Relaxed structures: V2MoCr

Biaxial strain was applied to V2MoCr in the (001) plane. Positive strain is tensile. The atoms and the rest of the lattice relaxed, so that the only stress is the imposed one.

V2MoCr (F-43m), relaxed in PBEsol (our DFT code):
{"group": "F-43m", "cell": {"a": 5.925}, "sites": [["Cr", "4d", 0.25, 0.25, 0.75], ["Mo", "4b", 0, 0, 0.5], ["V", "4a", 0, 0, 0], ["V", "4c", 0.25, 0.25, 0.25]]}

V2MoCr (F-43m), relaxed in LDA (VASP):
{"group": "F-43m", "cell": {"a": 5.879}, "sites": [["Cr", "4d", 0.25, 0.25, 0.75], ["Mo", "4b", 0, 0, 0.5], ["V", "4a", 0, 0, 0], ["V", "4c", 0.25, 0.25, 0.25]]}

V2MoCr (F-43m), relaxed in MS1 (VASP):
{"group": "F-43m", "cell": {"a": 5.962}, "sites": [["Cr", "4c", 0.25, 0.25, 0.25], ["Mo", "4b", 0, 0, 0.5], ["V", "4a", 0, 0, 0], ["V", "4d", 0.25, 0.25, 0.75]]}

V2MoCr (F-43m), relaxed in HSE06 (our DFT code):
{"group": "F-43m", "cell": {"a": 5.93}, "sites": [["Cr", "4c", 0.25, 0.25, 0.25], ["Mo", "4b", 0, 0, 0.5], ["V", "4a", 0, 0, 0], ["V", "4d", 0.25, 0.25, 0.75]]}

V2MoCr (F-43m), relaxed in HSE12s (our DFT code):
{"group": "F-43m", "cell": {"a": 5.918}, "sites": [["Cr", "4c", 0.25, 0.25, 0.25], ["Mo", "4b", 0, 0, 0.5], ["V", "4a", 0, 0, 0], ["V", "4d", 0.25, 0.25, 0.75]]}

V2MoCr (F-43m), -1.5% biaxial strain in the (001) plane, relaxed in r2SCAN (our DFT code):
{"group": "I-4m2", "cell": {"a": 4.155, "c": 6.043}, "sites": [["Cr", "2c", 0, 0.5, 0.25], ["Mo", "2b", 0, 0, 0.5], ["V", "2a", 0, 0, 0], ["V", "2d", 0, 0.5, 0.75]]}

V2MoCr (F-43m), -1.5% biaxial strain in the (001) plane, relaxed in PBEsol (our DFT code):
{"group": "I-4m2", "cell": {"a": 4.127, "c": 5.999}, "sites": [["Cr", "2c", 0, 0.5, 0.25], ["Mo", "2b", 0, 0, 0.5], ["V", "2a", 0, 0, 0], ["V", "2d", 0, 0.5, 0.75]]}

V2MoCr (F-43m), -1.5% biaxial strain in the (001) plane, relaxed in LDA (VASP):
{"group": "I-4m2", "cell": {"a": 4.094, "c": 5.952}, "sites": [["Cr", "2c", 0, 0.5, 0.25], ["Mo", "2b", 0, 0, 0.5], ["V", "2a", 0, 0, 0], ["V", "2d", 0, 0.5, 0.75]]}

V2MoCr (F-43m), -1.5% biaxial strain in the (001) plane, relaxed in MS1 (VASP):
{"group": "I-4m2", "cell": {"a": 4.153, "c": 6.037}, "sites": [["Cr", "2c", 0, 0.5, 0.25], ["Mo", "2b", 0, 0, 0.5], ["V", "2a", 0, 0, 0], ["V", "2d", 0, 0.5, 0.75]]}

V2MoCr (F-43m), -1.5% biaxial strain in the (001) plane, relaxed in HSE06 (our DFT code):
{"group": "I-4m2", "cell": {"a": 4.131, "c": 6.024}, "sites": [["Cr", "2c", 0, 0.5, 0.25], ["Mo", "2b", 0, 0, 0.5], ["V", "2a", 0, 0, 0], ["V", "2d", 0, 0.5, 0.75]]}

V2MoCr (F-43m), -1.5% biaxial strain in the (001) plane, relaxed in HSE12s (our DFT code):
{"group": "I-4m2", "cell": {"a": 4.122, "c": 6.015}, "sites": [["Cr", "2c", 0, 0.5, 0.25], ["Mo", "2b", 0, 0, 0.5], ["V", "2a", 0, 0, 0], ["V", "2d", 0, 0.5, 0.75]]}

V2MoCr (F-43m), +1.5% biaxial strain in the (001) plane, relaxed in r2SCAN (our DFT code):
{"group": "I-4m2", "cell": {"a": 4.281, "c": 5.891}, "sites": [["Cr", "2c", 0, 0.5, 0.25], ["Mo", "2b", 0, 0, 0.5], ["V", "2a", 0, 0, 0], ["V", "2d", 0, 0.5, 0.75]]}

V2MoCr (F-43m), +1.5% biaxial strain in the (001) plane, relaxed in PBEsol (our DFT code):
{"group": "I-4m2", "cell": {"a": 4.253, "c": 5.857}, "sites": [["Cr", "2c", 0, 0.5, 0.25], ["Mo", "2b", 0, 0, 0.5], ["V", "2a", 0, 0, 0], ["V", "2d", 0, 0.5, 0.75]]}

V2MoCr (F-43m), +1.5% biaxial strain in the (001) plane, relaxed in LDA (VASP):
{"group": "I-4m2", "cell": {"a": 4.219, "c": 5.813}, "sites": [["Cr", "2c", 0, 0.5, 0.25], ["Mo", "2b", 0, 0, 0.5], ["V", "2a", 0, 0, 0], ["V", "2d", 0, 0.5, 0.75]]}

V2MoCr (F-43m), +1.5% biaxial strain in the (001) plane, relaxed in MS1 (VASP):
{"group": "I-4m2", "cell": {"a": 4.279, "c": 5.899}, "sites": [["Cr", "2c", 0, 0.5, 0.25], ["Mo", "2b", 0, 0, 0.5], ["V", "2a", 0, 0, 0], ["V", "2d", 0, 0.5, 0.75]]}

V2MoCr (F-43m), +1.5% biaxial strain in the (001) plane, relaxed in HSE06 (our DFT code):
{"group": "I-4m2", "cell": {"a": 4.256, "c": 5.85}, "sites": [["Cr", "2c", 0, 0.5, 0.25], ["Mo", "2b", 0, 0, 0.5], ["V", "2a", 0, 0, 0], ["V", "2d", 0, 0.5, 0.75]]}

V2MoCr (F-43m), +1.5% biaxial strain in the (001) plane, relaxed in HSE12s (our DFT code):
{"group": "I-4m2", "cell": {"a": 4.248, "c": 5.836}, "sites": [["Cr", "2d", 0, 0.5, 0.75], ["Mo", "2b", 0, 0, 0.5], ["V", "2a", 0, 0, 0], ["V", "2c", 0, 0.5, 0.25]]}

V2MoCr (F-43m), +3% biaxial strain in the (001) plane, relaxed in r2SCAN (our DFT code):
{"group": "I-4m2", "cell": {"a": 4.344, "c": 5.829}, "sites": [["Cr", "2c", 0, 0.5, 0.25], ["Mo", "2b", 0, 0, 0.5], ["V", "2a", 0, 0, 0], ["V", "2d", 0, 0.5, 0.75]]}

V2MoCr (F-43m), +3% biaxial strain in the (001) plane, relaxed in PBEsol (our DFT code):
{"group": "I-4m2", "cell": {"a": 4.315, "c": 5.796}, "sites": [["Cr", "2c", 0, 0.5, 0.25], ["Mo", "2b", 0, 0, 0.5], ["V", "2a", 0, 0, 0], ["V", "2d", 0, 0.5, 0.75]]}

V2MoCr (F-43m), +3% biaxial strain in the (001) plane, relaxed in LDA (VASP):
{"group": "I-4m2", "cell": {"a": 4.281, "c": 5.752}, "sites": [["Cr", "2c", 0, 0.5, 0.25], ["Mo", "2b", 0, 0, 0.5], ["V", "2a", 0, 0, 0], ["V", "2d", 0, 0.5, 0.75]]}

V2MoCr (F-43m), +3% biaxial strain in the (001) plane, relaxed in MS1 (VASP):
{"group": "I-4m2", "cell": {"a": 4.342, "c": 5.838}, "sites": [["Cr", "2c", 0, 0.5, 0.25], ["Mo", "2b", 0, 0, 0.5], ["V", "2a", 0, 0, 0], ["V", "2d", 0, 0.5, 0.75]]}

V2MoCr (F-43m), +3% biaxial strain in the (001) plane, relaxed in HSE06 (our DFT code):
{"group": "I-4m2", "cell": {"a": 4.319, "c": 5.789}, "sites": [["Cr", "2c", 0, 0.5, 0.25], ["Mo", "2b", 0, 0, 0.5], ["V", "2a", 0, 0, 0], ["V", "2d", 0, 0.5, 0.75]]}

V2MoCr (F-43m), +3% biaxial strain in the (001) plane, relaxed in HSE12s (our DFT code):
{"group": "I-4m2", "cell": {"a": 4.31, "c": 5.777}, "sites": [["Cr", "2c", 0, 0.5, 0.25], ["Mo", "2b", 0, 0, 0.5], ["V", "2a", 0, 0, 0], ["V", "2d", 0, 0.5, 0.75]]}

V2MoCr (F-43m), +3% biaxial strain in the (001) plane, other dimensions held, relaxed in r2SCAN (our DFT code):
{"group": "I-4m2", "cell": {"a": 4.344, "c": 5.965}, "sites": [["Cr", "2c", 0, 0.5, 0.25], ["Mo", "2b", 0, 0, 0.5], ["V", "2a", 0, 0, 0], ["V", "2d", 0, 0.5, 0.75]]}

V2MoCr (F-43m), +3% biaxial strain in the (001) plane, other dimensions held, relaxed in PBEsol (our DFT code):
{"group": "I-4m2", "cell": {"a": 4.315, "c": 5.925}, "sites": [["Cr", "2c", 0, 0.5, 0.25], ["Mo", "2b", 0, 0, 0.5], ["V", "2a", 0, 0, 0], ["V", "2d", 0, 0.5, 0.75]]}

V2MoCr (F-43m), +3% biaxial strain in the (001) plane, other dimensions held, relaxed in LDA (VASP):
{"group": "I-4m2", "cell": {"a": 4.281, "c": 5.879}, "sites": [["Cr", "2c", 0, 0.5, 0.25], ["Mo", "2b", 0, 0, 0.5], ["V", "2a", 0, 0, 0], ["V", "2d", 0, 0.5, 0.75]]}

V2MoCr (F-43m), +3% biaxial strain in the (001) plane, other dimensions held, relaxed in MS1 (VASP):
{"group": "I-4m2", "cell": {"a": 4.342, "c": 5.962}, "sites": [["Cr", "2c", 0, 0.5, 0.25], ["Mo", "2b", 0, 0, 0.5], ["V", "2a", 0, 0, 0], ["V", "2d", 0, 0.5, 0.75]]}

V2MoCr (F-43m), +3% biaxial strain in the (001) plane, other dimensions held, relaxed in HSE06 (our DFT code):
{"group": "I-4m2", "cell": {"a": 4.319, "c": 5.93}, "sites": [["Cr", "2c", 0, 0.5, 0.25], ["Mo", "2b", 0, 0, 0.5], ["V", "2a", 0, 0, 0], ["V", "2d", 0, 0.5, 0.75]]}

V2MoCr (F-43m), +3% biaxial strain in the (001) plane, other dimensions held, relaxed in HSE12s (our DFT code):
{"group": "I-4m2", "cell": {"a": 4.31, "c": 5.918}, "sites": [["Cr", "2c", 0, 0.5, 0.25], ["Mo", "2b", 0, 0, 0.5], ["V", "2a", 0, 0, 0], ["V", "2d", 0, 0.5, 0.75]]}
